Computed properties of Au2Ge3 (P63/mmc)

The starting structure is a calculated one from the Alexandria database (agm002214408).

Method
Our DFT code relaxed the cell in PBEsol, with our DFT code's soft PAW datasets, plane waves to 420 eV, Gaussian smearing of 0.1 eV. A copy was also relaxed with the hybrid HSE06 (our DFT code), the machine-learned potential PET-OMAD-S and r2SCAN (our DFT code).

Computing times, on virtual CPUs of a shared AMD EPYC server
Method | k-points | One run
PBEsol (our DFT code) | 8×8×3 | 39 s on 1 CPU
r2SCAN (our DFT code) | 8×8×3 | 30 s on 1 CPU
MS-PBEl (VASP) | 8×8×3 | not given
HSEsol (our DFT code) | 8×8×3 | 71 s on 8 CPUs
HSE06 (our DFT code) | 8×8×3 | 45 s on 8 CPUs
PET-OMAD-S | n/a | under 1 s on 1 CPU
One run is the wall time to compute the 10-atom cell from scratch, at fixed geometry with those k-points, plus any analysis of its bands, orbitals and charges, which differs between methods.

PBEsol: This metal's shear constants change too much with the k-mesh or smearing to give. HSE06 tends to make a metal's bands too wide and its moments too large, so a GGA is often nearer to measurement. The density of states is a broadened average over interpolated bands, and can be 20% or more from the value at the Fermi level itself.

Structure
The crystal is hexagonal (P63/mmc). Its primitive cell in POSCAR format:
Au2Ge3
1.0
4.2706 0 0
-2.1353 3.6984 0
0 0 12.4597
Ge Au
6 4
Direct
0 0 0.25
0 0 0.75
0.3333 0.6667 0.5726
0.6667 0.3333 0.4274
0.6667 0.3333 0.0726
0.3333 0.6667 0.9274
0.3333 0.6667 0.1388
0.6667 0.3333 0.8612
0.6667 0.3333 0.6388
0.3333 0.6667 0.3612

Properties
Method | Formation energy (eV/atom) | Volume per atom (Å³) | Bulk modulus (GPa) | Density of states at E_F (states/eV per atom)
PBEsol | 0.032 | 19.68 | 101 | 0.43
HSE06 | 0.160 | 20.03 | n/a | 0.37
PET-OMAD-S | 0.020 | 19.59 | 96 | n/a
r2SCAN | 0.165 | 20.00 | n/a | 0.41

It has no band gap in PBEsol. It has none in HSEsol or HSE06 either.

Stability
At 0 K, PET-OMAD-S finds a vibration that is very soft or unstable. In PBEsol it is unstable against its elements.